Relaxed structures: Si3CSn2

Biaxial strain was applied to Si3CSn2 in the (0001) plane. Positive strain is tensile. Indices refer to the conventional cell of the ordered crystal (P3m1). The atoms and the rest of the lattice relaxed, so that the only stress is the imposed one.

Si3CSn2 (P3m1), relaxed in rev-vdW-DF2 (VASP):
{"group": "P3m1", "cell": {"a": 3.888, "c": 9.688}, "sites": [["C", "1b", "1/3", "2/3", 0.0526], ["Si", "1a", 0, 0, 0.5312], ["Si", "1a", 0, 0, 0.7728], ["Si", "1b", "1/3", "2/3", 0.8559], ["Sn", "1c", "2/3", "1/3", 0.1219], ["Sn", "1c", "2/3", "1/3", 0.4156]]}

Si3CSn2 (P3m1), relaxed in SCAN (VASP):
{"group": "P3m1", "cell": {"a": 3.879, "c": 9.634}, "sites": [["C", "1b", "1/3", "2/3", 0.0522], ["Si", "1a", 0, 0, 0.5309], ["Si", "1a", 0, 0, 0.7726], ["Si", "1b", "1/3", "2/3", 0.8552], ["Sn", "1c", "2/3", "1/3", 0.1227], ["Sn", "1c", "2/3", "1/3", 0.4163]]}

Si3CSn2 (P3m1), relaxed in LDA (CP2K):
{"group": "P3m1", "cell": {"a": 3.818, "c": 9.495}, "sites": [["C", "1b", "1/3", "2/3", 0.0542], ["Si", "1a", 0, 0, 0.5284], ["Si", "1a", 0, 0, 0.772], ["Si", "1b", "1/3", "2/3", 0.8561], ["Sn", "1c", "2/3", "1/3", 0.124], ["Sn", "1c", "2/3", "1/3", 0.4153]]}

Si3CSn2 (P3m1), +1.5% biaxial strain in the (0001) plane, relaxed in r2SCAN (VASP):
{"group": "P3m1", "cell": {"a": 3.937, "c": 9.59}, "sites": [["C", "1b", "1/3", "2/3", 0.0529], ["Si", "1a", 0, 0, 0.5287], ["Si", "1a", 0, 0, 0.7724], ["Si", "1b", "1/3", "2/3", 0.8549], ["Sn", "1c", "2/3", "1/3", 0.1226], ["Sn", "1c", "2/3", "1/3", 0.4184]]}

Si3CSn2 (P3m1), +1.5% biaxial strain in the (0001) plane, relaxed in PBEsol (Quantum ESPRESSO):
{"group": "P3m1", "cell": {"a": 3.912, "c": 9.572}, "sites": [["C", "1b", "1/3", "2/3", 0.054], ["Si", "1a", 0, 0, 0.5296], ["Si", "1a", 0, 0, 0.7733], ["Si", "1b", "1/3", "2/3", 0.8557], ["Sn", "1c", "2/3", "1/3", 0.1212], ["Sn", "1c", "2/3", "1/3", 0.4162]]}

Si3CSn2 (P3m1), +1.5% biaxial strain in the (0001) plane, relaxed in rev-vdW-DF2 (VASP):
{"group": "P3m1", "cell": {"a": 3.946, "c": 9.633}, "sites": [["C", "1b", "1/3", "2/3", 0.0528], ["Si", "1a", 0, 0, 0.5297], ["Si", "1a", 0, 0, 0.7731], ["Si", "1b", "1/3", "2/3", 0.8551], ["Sn", "1c", "2/3", "1/3", 0.1219], ["Sn", "1c", "2/3", "1/3", 0.4175]]}

Si3CSn2 (P3m1), +1.5% biaxial strain in the (0001) plane, relaxed in SCAN (VASP):
{"group": "P3m1", "cell": {"a": 3.936, "c": 9.581}, "sites": [["C", "1b", "1/3", "2/3", 0.0523], ["Si", "1a", 0, 0, 0.5296], ["Si", "1a", 0, 0, 0.773], ["Si", "1b", "1/3", "2/3", 0.8544], ["Sn", "1c", "2/3", "1/3", 0.1226], ["Sn", "1c", "2/3", "1/3", 0.4181]]}

Si3CSn2 (P3m1), +1.5% biaxial strain in the (0001) plane, relaxed in LDA (CP2K):
{"group": "P3m1", "cell": {"a": 3.874, "c": 9.441}, "sites": [["C", "1b", "1/3", "2/3", 0.0543], ["Si", "1a", 0, 0, 0.5268], ["Si", "1a", 0, 0, 0.7723], ["Si", "1b", "1/3", "2/3", 0.8552], ["Sn", "1c", "2/3", "1/3", 0.1242], ["Sn", "1c", "2/3", "1/3", 0.4173]]}

Si3CSn2 (P3m1), +3% biaxial strain in the (0001) plane, relaxed in r2SCAN (VASP):
{"group": "P3m1", "cell": {"a": 3.995, "c": 9.54}, "sites": [["C", "1b", "1/3", "2/3", 0.053], ["Si", "1a", 0, 0, 0.5273], ["Si", "1a", 0, 0, 0.7727], ["Si", "1b", "1/3", "2/3", 0.8542], ["Sn", "1c", "2/3", "1/3", 0.1226], ["Sn", "1c", "2/3", "1/3", 0.4202]]}

Si3CSn2 (P3m1), +3% biaxial strain in the (0001) plane, relaxed in PBEsol (Quantum ESPRESSO):
{"group": "P3m1", "cell": {"a": 3.97, "c": 9.516}, "sites": [["C", "1b", "1/3", "2/3", 0.0542], ["Si", "1a", 0, 0, 0.528], ["Si", "1a", 0, 0, 0.7736], ["Si", "1b", "1/3", "2/3", 0.8548], ["Sn", "1c", "2/3", "1/3", 0.1213], ["Sn", "1c", "2/3", "1/3", 0.4181]]}

Si3CSn2 (P3m1), +3% biaxial strain in the (0001) plane, relaxed in rev-vdW-DF2 (VASP):
{"group": "P3m1", "cell": {"a": 4.004, "c": 9.581}, "sites": [["C", "1b", "1/3", "2/3", 0.0529], ["Si", "1a", 0, 0, 0.5283], ["Si", "1a", 0, 0, 0.7734], ["Si", "1b", "1/3", "2/3", 0.8543], ["Sn", "1c", "2/3", "1/3", 0.1218], ["Sn", "1c", "2/3", "1/3", 0.4193]]}

Si3CSn2 (P3m1), +3% biaxial strain in the (0001) plane, relaxed in SCAN (VASP):
{"group": "P3m1", "cell": {"a": 3.995, "c": 9.53}, "sites": [["C", "1b", "1/3", "2/3", 0.0525], ["Si", "1a", 0, 0, 0.5283], ["Si", "1a", 0, 0, 0.7733], ["Si", "1b", "1/3", "2/3", 0.8537], ["Sn", "1c", "2/3", "1/3", 0.1224], ["Sn", "1c", "2/3", "1/3", 0.4198]]}

Si3CSn2 (P3m1), +3% biaxial strain in the (0001) plane, relaxed in LDA (CP2K):
{"group": "P3m1", "cell": {"a": 3.931, "c": 9.389}, "sites": [["C", "1b", "1/3", "2/3", 0.0544], ["Si", "1a", 0, 0, 0.5253], ["Si", "1a", 0, 0, 0.7726], ["Si", "1b", "1/3", "2/3", 0.8544], ["Sn", "1c", "2/3", "1/3", 0.1242], ["Sn", "1c", "2/3", "1/3", 0.4191]]}

Si3CSn2 (P3m1), +4.5% biaxial strain in the (0001) plane, relaxed in r2SCAN (VASP):
{"group": "P3m1", "cell": {"a": 4.053, "c": 9.493}, "sites": [["C", "1b", "1/3", "2/3", 0.0532], ["Si", "1a", 0, 0, 0.526], ["Si", "1a", 0, 0, 0.7729], ["Si", "1b", "1/3", "2/3", 0.8536], ["Sn", "1c", "2/3", "1/3", 0.1225], ["Sn", "1c", "2/3", "1/3", 0.4219]]}

Si3CSn2 (P3m1), +4.5% biaxial strain in the (0001) plane, relaxed in PBEsol (Quantum ESPRESSO):
{"group": "P3m1", "cell": {"a": 4.028, "c": 9.464}, "sites": [["C", "1b", "1/3", "2/3", 0.0543], ["Si", "1a", 0, 0, 0.5266], ["Si", "1a", 0, 0, 0.7739], ["Si", "1b", "1/3", "2/3", 0.8541], ["Sn", "1c", "2/3", "1/3", 0.1211], ["Sn", "1c", "2/3", "1/3", 0.42]]}

Si3CSn2 (P3m1), +4.5% biaxial strain in the (0001) plane, relaxed in rev-vdW-DF2 (VASP):
{"group": "P3m1", "cell": {"a": 4.062, "c": 9.531}, "sites": [["C", "1b", "1/3", "2/3", 0.053], ["Si", "1a", 0, 0, 0.527], ["Si", "1a", 0, 0, 0.7737], ["Si", "1b", "1/3", "2/3", 0.8536], ["Sn", "1c", "2/3", "1/3", 0.1217], ["Sn", "1c", "2/3", "1/3", 0.4211]]}

Si3CSn2 (P3m1), +4.5% biaxial strain in the (0001) plane, relaxed in SCAN (VASP):
{"group": "P3m1", "cell": {"a": 4.053, "c": 9.479}, "sites": [["C", "1b", "1/3", "2/3", 0.053], ["Si", "1a", 0, 0, 0.5265], ["Si", "1a", 0, 0, 0.7732], ["Si", "1b", "1/3", "2/3", 0.8534], ["Sn", "1c", "2/3", "1/3", 0.1225], ["Sn", "1c", "2/3", "1/3", 0.4214]]}

Si3CSn2 (P3m1), +4.5% biaxial strain in the (0001) plane, relaxed in LDA (CP2K):
{"group": "P3m1", "cell": {"a": 3.988, "c": 9.34}, "sites": [["C", "1b", "1/3", "2/3", 0.0545], ["Si", "1a", 0, 0, 0.524], ["Si", "1a", 0, 0, 0.7729], ["Si", "1b", "1/3", "2/3", 0.8537], ["Sn", "1c", "2/3", "1/3", 0.1242], ["Sn", "1c", "2/3", "1/3", 0.4208]]}

Si3CSn2 (P3m1), +4.5% biaxial strain in the (0001) plane, other dimensions held, relaxed in r2SCAN (VASP):
{"group": "P3m1", "cell": {"a": 4.053, "c": 9.649}, "sites": [["C", "1b", "1/3", "2/3", 0.0517], ["Si", "1a", 0, 0, 0.5274], ["Si", "1a", 0, 0, 0.7726], ["Si", "1b", "1/3", "2/3", 0.8543], ["Sn", "1c", "2/3", "1/3", 0.1224], ["Sn", "1c", "2/3", "1/3", 0.4217]]}

Si3CSn2 (P3m1), +4.5% biaxial strain in the (0001) plane, other dimensions held, relaxed in PBEsol (Quantum ESPRESSO):
{"group": "P3m1", "cell": {"a": 4.028, "c": 9.632}, "sites": [["C", "1b", "1/3", "2/3", 0.0527], ["Si", "1a", 0, 0, 0.5281], ["Si", "1a", 0, 0, 0.7734], ["Si", "1b", "1/3", "2/3", 0.8549], ["Sn", "1c", "2/3", "1/3", 0.1211], ["Sn", "1c", "2/3", "1/3", 0.4198]]}

Si3CSn2 (P3m1), +4.5% biaxial strain in the (0001) plane, other dimensions held, relaxed in rev-vdW-DF2 (VASP):
{"group": "P3m1", "cell": {"a": 4.062, "c": 9.69}, "sites": [["C", "1b", "1/3", "2/3", 0.0515], ["Si", "1a", 0, 0, 0.5284], ["Si", "1a", 0, 0, 0.7733], ["Si", "1b", "1/3", "2/3", 0.8544], ["Sn", "1c", "2/3", "1/3", 0.1216], ["Sn", "1c", "2/3", "1/3", 0.4209]]}

Si3CSn2 (P3m1), +4.5% biaxial strain in the (0001) plane, other dimensions held, relaxed in SCAN (VASP):
{"group": "P3m1", "cell": {"a": 4.053, "c": 9.635}, "sites": [["C", "1b", "1/3", "2/3", 0.0513], ["Si", "1a", 0, 0, 0.5283], ["Si", "1a", 0, 0, 0.7731], ["Si", "1b", "1/3", "2/3", 0.8539], ["Sn", "1c", "2/3", "1/3", 0.1222], ["Sn", "1c", "2/3", "1/3", 0.4212]]}

Si3CSn2 (P3m1), +4.5% biaxial strain in the (0001) plane, other dimensions held, relaxed in LDA (CP2K):
{"group": "P3m1", "cell": {"a": 3.988, "c": 9.499}, "sites": [["C", "1b", "1/3", "2/3", 0.053], ["Si", "1a", 0, 0, 0.5253], ["Si", "1a", 0, 0, 0.7726], ["Si", "1b", "1/3", "2/3", 0.8545], ["Sn", "1c", "2/3", "1/3", 0.1241], ["Sn", "1c", "2/3", "1/3", 0.4205]]}
